Hexagonal Mo2BSi from first principles

Mo2BSi was built from Mo2BGe (P63/mmc) by replacing Ge by Si.

How was it computed?
The DFT code relaxed the cell in r2SCAN, with the DFT code's soft PAW datasets, plane waves to 500 eV, Gaussian smearing of 0.1 eV. A copy was also relaxed with PBEsol.

Computing times, on virtual CPUs of a shared AMD EPYC server
Method | k-points | One run
r2SCAN | 13×13×3 | 26 s on 1 CPU
PBEsol | 13×13×3 | 14 s on 1 CPU
r2SCAN+SOC | 13×13×3 | 58 s on 1 CPU
HSE06 | 11×11×3 | 31 s on 4 CPUs
PBEsol+DMFT (w2dynamics) | 18×18×4 | not given
One run is the wall time to compute the 8-atom cell from scratch, at fixed geometry with those k-points, plus any analysis of its bands, orbitals and charges, which differs between methods. DMFT's k-points and times are for primitive cells, which can have fewer atoms, and one run covers its bands and all the iterations of its loop.

The resistivity is only the part that phonons cause in a perfect, ordered crystal, by the Boltzmann equation with harmonic phonons and no thermal expansion. In tests, half of 74 compounds measured 1.1 to 2 times r2SCAN's value, or 1.2 to 2.1 times PBEsol's, in part from their defects. A quarter measured more, carbides often several times as much, and a few about a third less than was computed. The mean over directions is the inverse of the mean conductivity, and is near a polycrystal's value.

Where are the atoms?
data_Mo2BSi
_symmetry_space_group_name_H-M 'P63/mmc'
_symmetry_Int_Tables_number 194
_cell_length_a 3.219
_cell_length_b 3.219
_cell_length_c 11.618
_cell_angle_alpha 90
_cell_angle_beta 90
_cell_angle_gamma 120
loop_
_atom_site_label
_atom_site_fract_x
_atom_site_fract_y
_atom_site_fract_z
B1 0 0 0
Si1 0.3333 0.6667 0.25
Mo1 0.6667 0.3333 0.1022

What does the calculation predict?
Property | r2SCAN | PBEsol
Formation energy (eV/atom) | −0.322 | −0.366
Volume per atom (Å³) | 13.04 | 12.83
Resistivity from phonons at 300 K (mean over directions), in μΩ cm | 28.7 | 30.2
Bulk modulus (GPa) | n/a | 240

It has no band gap in r2SCAN, and the states at the Fermi level are mainly Mo d. It has none in HSE06 either. Dynamical mean-field theory (PBEsol+DMFT in w2dynamics; U = 3.2 eV and J = 0.53 eV on Mo d) describes the paramagnet at 600 K. Such results depend on U and J. The paramagnet is a Fermi liquid. It has a mass enhancement of 1.1 and no large unscreened d moment.

What is known of its stability?
At 0 K, r2SCAN finds no imaginary vibration in a supercell of 400 atoms.